Cubic Pt3Pb7 from first principles

Pt3Pb7 was modelled from Pt3In7 (Im-3m) by replacing In by Pb.

The geometry is from r2SCAN (VASP, 450 eV cutoff) under symmetry constraints. Values from PBEsol (Quantum ESPRESSO) and the machine-learned potential MACE-MPA-0 follow a separate relaxation.

Computing times, on virtual CPUs of a shared Intel Xeon server
Method | k-points | One run
r2SCAN (VASP) | 5×5×5 | not given
r2SCAN (GPAW) | 5×5×5 | 34 min on 8 CPUs
PBEsol (Quantum ESPRESSO) | 5×5×5 | not given
OFR2 (VASP) | 5×5×5 | not given
MACE-MPA-0 | n/a | under 1 s on 1 CPU
One run is the wall time to compute the 20-atom cell from scratch, at fixed geometry with those k-points, plus any analysis of its bands, orbitals and charges, which differs between methods.

The density of states is a broadened average over interpolated bands, and can be 20% or more from the value at the Fermi level itself.

The crystal is cubic (Im-3m). Its primitive cell in POSCAR format:
Pt3Pb7
1.0
-5.034 5.034 5.034
5.034 -5.034 5.034
5.034 5.034 -5.034
Pb Pt
14 6
Direct
0.5 0.75 0.25
0.5 0.25 0.75
0.75 0.5 0.25
0.25 0.5 0.75
0.25 0.75 0.5
0.75 0.25 0.5
0.3272 0.3272 0.3272
0.6728 0.6728 0.6728
0.3272 0 0
0.6728 0 0
0 0 0.6728
0 0 0.3272
0 0.3272 0
0 0.6728 0
0 0.3337 0.3337
0 0.6663 0.6663
0.3337 0 0.3337
0.6663 0 0.6663
0.3337 0.3337 0
0.6663 0.6663 0

At 0 K, MACE-MPA-0 finds a vibration that is very soft or unstable.

Property | Method and value
Formation energy (eV/atom) | r2SCAN gives −0.164, PBEsol gives −0.109, MACE-MPA-0 gives −0.122
Volume per atom (Å³) | r2SCAN gives 25.51, PBEsol gives 24.66, MACE-MPA-0 gives 25.82
Bulk modulus (GPa) | MACE-MPA-0 gives 64
Density of states within 0.4 eV of E_F (states/eV per atom) | r2SCAN gives 0.47, PBEsol gives 0.49

It has no band gap in r2SCAN, and the states at the Fermi level are mainly Pb p and Pt d.